Relaxed structures: Cu2ZnGeS4

In Cu2ZnGeS4, one Cu atom in 10 was replaced by P, Ti or V. All runs used one cell of 40 atoms, in which the atoms and the lattice relaxed.

P substituting for Cu in Cu2ZnGeS4 (I-42m), 1 in 10, relaxed in r2SCAN:
40
Lattice="7.858 -2.5792 -5.4753 -2.6871 -7.901 -5.495 -7.8727 2.5681 -5.4911" pbc="T T T"
Cu -2.459 -5.407 -13.691
S -3.833 -6.716 -12.401
S -1.338 -3.958 -12.276
S 1.529 -6.326 -11.908
Zn -5.17 -5.222 -11.22
Ge -2.658 -2.65 -10.967
Ge 2.606 -7.84 -10.786
Zn -0.089 -5.226 -10.724
S -9.154 -4.019 -9.853
S -3.963 -3.969 -9.662
S -1.378 -1.363 -9.598
S 1.326 -9.174 -9.481
S -1.48 -6.634 -9.478
S 1.352 -3.806 -9.464
S 4.02 -6.661 -9.45
P -7.58 -5.042 -8.772
Cu -5.988 -3.442 -8.745
Cu 2.702 -5.216 -8.252
Cu -0.064 -7.895 -8.209
Cu -2.745 -5.23 -8.189
Cu 0.003 -2.495 -8.163
Cu -2.605 -0.074 -8.132
S 1.232 -6.465 -6.985
S -1.386 -3.877 -6.956
S -4.002 -1.351 -6.888
S -6.549 1.18 -6.933
S -4.107 -6.495 -6.85
S 3.945 -3.913 -6.825
S 1.227 -1.332 -6.637
Ge -0.039 -5.122 -5.668
Ge -5.316 -0.15 -5.58
Zn -2.696 -2.608 -5.437
Ge -0.015 -0.053 -5.37
Zn 2.627 -2.625 -5.346
S -3.905 1.257 -4.415
S 1.179 -4.036 -4.091
S -1.386 -1.248 -4.008
Cu -0.082 -2.658 -2.76
Cu -2.736 0.11 -2.742
Zn -0.113 -0.096 -0.135

P substituting for Cu in Cu2ZnGeS4 (I-42m), 1 in 10, relaxed in PBEsol:
40
Lattice="7.8363 -2.5684 -5.4243 -2.6687 -7.8537 -5.4347 -7.8383 2.5512 -5.4188" pbc="T T T"
Cu -2.435 -5.387 -13.534
S -3.825 -6.671 -12.285
S -1.312 -3.946 -12.166
S 1.55 -6.251 -11.799
Zn -5.148 -5.196 -11.084
Ge -2.631 -2.633 -10.846
Ge 2.606 -7.803 -10.678
Zn -0.091 -5.2 -10.61
S -9.108 -4.008 -9.68
S -3.936 -3.962 -9.536
S -1.351 -1.345 -9.464
S 1.314 -9.137 -9.374
S -1.458 -6.594 -9.357
S 4.019 -6.621 -9.337
S 1.34 -3.814 -9.337
Cu -5.917 -3.385 -8.655
P -7.483 -5.005 -8.616
Cu 2.695 -5.205 -8.16
Cu -0.052 -7.856 -8.124
Cu -2.716 -5.204 -8.093
Cu 0.016 -2.492 -8.069
Cu -2.598 -0.084 -8.04
S 1.236 -6.444 -6.921
S -1.383 -3.842 -6.896
S -6.525 1.185 -6.858
S -4.071 -6.467 -6.795
S 3.925 -3.883 -6.784
S -3.991 -1.371 -6.847
S 1.249 -1.294 -6.617
Ge -0.039 -5.098 -5.593
Zn 7.737 -2.654 -5.54
Ge -5.295 -0.168 -5.51
Zn -2.688 -2.596 -5.381
Zn 2.61 -2.608 -5.316
Ge -0.022 -0.059 -5.315
S -3.866 1.229 -4.347
S 1.192 -3.987 -4.031
S -1.389 -1.261 -3.945
Cu -0.071 -2.634 -2.722
Cu -2.722 0.103 -2.708

P substituting for Cu in Cu2ZnGeS4 (I-42m), 1 in 10, relaxed in r2SCAN+rVV10:
40
Lattice="7.8356 -2.5727 -5.4636 -2.6648 -7.8587 -5.4726 -7.8367 2.5567 -5.4575" pbc="T T T"
Cu -2.412 -5.399 -13.64
S -3.798 -6.686 -12.355
S -1.317 -3.943 -12.225
S 1.51 -6.302 -11.858
Zn -5.12 -5.187 -11.184
Ge -2.63 -2.632 -10.92
Ge 2.606 -7.805 -10.744
Zn -0.085 -5.194 -10.663
S -9.099 -4.005 -9.801
S -3.934 -3.943 -9.617
S -1.352 -1.352 -9.555
S 1.337 -9.134 -9.435
S -1.467 -6.596 -9.423
S 4.026 -6.634 -9.416
S 1.364 -3.786 -9.421
P -7.52 -5.046 -8.734
Cu -5.948 -3.428 -8.687
Cu -0.048 -7.856 -8.176
Cu 2.714 -5.195 -8.228
Cu -2.724 -5.19 -8.144
Cu 0.032 -2.467 -8.124
Cu -2.588 -0.093 -8.087
S 1.241 -6.428 -6.964
S -1.361 -3.845 -6.928
S -3.999 -1.375 -6.883
S -6.523 1.177 -6.903
S -4.086 -6.453 -6.824
S 3.937 -3.887 -6.805
S 1.25 -1.302 -6.61
Ge -0.025 -5.094 -5.642
Ge -5.293 -0.163 -5.567
Zn -2.683 -2.597 -5.42
Zn 2.625 -2.614 -5.321
Ge -0.013 -0.053 -5.339
S -3.869 1.238 -4.423
S 1.187 -4.014 -4.066
S -1.387 -1.246 -3.989
Cu -0.084 -2.647 -2.753
Cu -2.732 0.12 -2.736
Zn -0.111 -0.088 -0.138

Ti substituting for Cu in Cu2ZnGeS4 (I-42m), 1 in 10, spin-polarized, relaxed in r2SCAN:
{"group": "I-4", "cell": {"a": 11.889, "c": 10.728}, "sites": [["Cu", "2c", 0, 0.5, 0.25], ["Cu", "8g", 0.0997, 0.1981, 0.2506], ["Cu", "8g", 0.0999, 0.2014, 0.7534], ["Ge", "2a", 0, 0, 0], ["Ge", "8g", 0.103, 0.7029, 0.4935], ["S", "8g", 0.0489, 0.8537, 0.8745], ["S", "8g", 0.0503, 0.344, 0.6209], ["S", "8g", 0.0522, 0.8503, 0.3692], ["S", "8g", 0.0533, 0.3501, 0.1304], ["S", "8g", 0.2456, 0.7498, 0.6278], ["Ti", "2d", 0, 0.5, 0.75], ["Zn", "2b", 0, 0, 0.5], ["Zn", "8g", 0.0982, 0.7045, 0.0058]]}

Ti substituting for Cu in Cu2ZnGeS4 (I-42m), 1 in 10, spin-polarized, relaxed in PBEsol (doubtful):
{"group": "I-4", "cell": {"a": 11.792, "c": 10.706}, "sites": [["Cu", "2c", 0, 0.5, 0.25], ["Cu", "8g", 0.097, 0.1957, 0.2515], ["Cu", "8g", 0.1006, 0.2055, 0.7575], ["Ge", "2a", 0, 0, 0], ["Ge", "8g", 0.102, 0.7039, 0.4923], ["S", "8g", 0.0489, 0.8529, 0.8738], ["S", "8g", 0.0524, 0.3487, 0.1335], ["S", "8g", 0.0533, 0.3497, 0.6274], ["S", "8g", 0.0558, 0.8549, 0.3653], ["S", "8g", 0.2461, 0.7536, 0.6281], ["Ti", "2d", 0, 0.5, 0.75], ["Zn", "2b", 0, 0, 0.5], ["Zn", "8g", 0.0969, 0.7047, 0.007]]}

Ti substituting for Cu in Cu2ZnGeS4 (I-42m), 1 in 10, spin-polarized, relaxed in r2SCAN+rVV10:
{"group": "I-4", "cell": {"a": 11.84, "c": 10.685}, "sites": [["Cu", "2c", 0, 0.5, 0.25], ["Cu", "8g", 0.0995, 0.2021, 0.7536], ["Cu", "8g", 0.0996, 0.1979, 0.2507], ["Ge", "2a", 0, 0, 0], ["Ge", "8g", 0.103, 0.703, 0.4932], ["S", "8g", 0.049, 0.8534, 0.8744], ["S", "8g", 0.0504, 0.344, 0.6204], ["S", "8g", 0.0524, 0.8508, 0.3687], ["S", "8g", 0.0533, 0.35, 0.1308], ["S", "8g", 0.2455, 0.7498, 0.6281], ["Ti", "2d", 0, 0.5, 0.75], ["Zn", "2b", 0, 0, 0.5], ["Zn", "8g", 0.0983, 0.7045, 0.0062]]}

V substituting for Cu in Cu2ZnGeS4 (I-42m), 1 in 10, spin-polarized, relaxed in PBEsol (doubtful):
{"group": "I-4", "cell": {"a": 11.794, "c": 10.635}, "sites": [["Cu", "2c", 0, 0.5, 0.25], ["Cu", "8g", 0.0974, 0.1972, 0.2509], ["Cu", "8g", 0.1016, 0.2042, 0.7569], ["Ge", "2a", 0, 0, 0], ["Ge", "8g", 0.1012, 0.7032, 0.4951], ["S", "8g", 0.0489, 0.8534, 0.8724], ["S", "8g", 0.0519, 0.3514, 0.6329], ["S", "8g", 0.0527, 0.3496, 0.1316], ["S", "8g", 0.055, 0.853, 0.3666], ["S", "8g", 0.246, 0.2475, 0.3728], ["V", "2d", 0, 0.5, 0.75], ["Zn", "2b", 0, 0, 0.5], ["Zn", "8g", 0.0964, 0.703, 0.0033]]}

V substituting for Cu in Cu2ZnGeS4 (I-42m), 1 in 10, spin-polarized, relaxed in r2SCAN+rVV10:
{"group": "I-4", "cell": {"a": 11.781, "c": 10.715}, "sites": [["Cu", "2c", 0, 0.5, 0.25], ["Cu", "8g", 0.0979, 0.2056, 0.7515], ["Cu", "8g", 0.0996, 0.1963, 0.2516], ["Ge", "2a", 0, 0, 0], ["Ge", "8g", 0.102, 0.7021, 0.493], ["S", "8g", 0.0485, 0.8529, 0.8749], ["S", "8g", 0.0488, 0.3475, 0.6179], ["S", "8g", 0.0539, 0.8507, 0.3689], ["S", "8g", 0.0543, 0.3495, 0.1316], ["S", "8g", 0.2434, 0.7484, 0.6282], ["V", "2d", 0, 0.5, 0.75], ["Zn", "2b", 0, 0, 0.5], ["Zn", "8g", 0.0988, 0.7039, 0.0077]]}
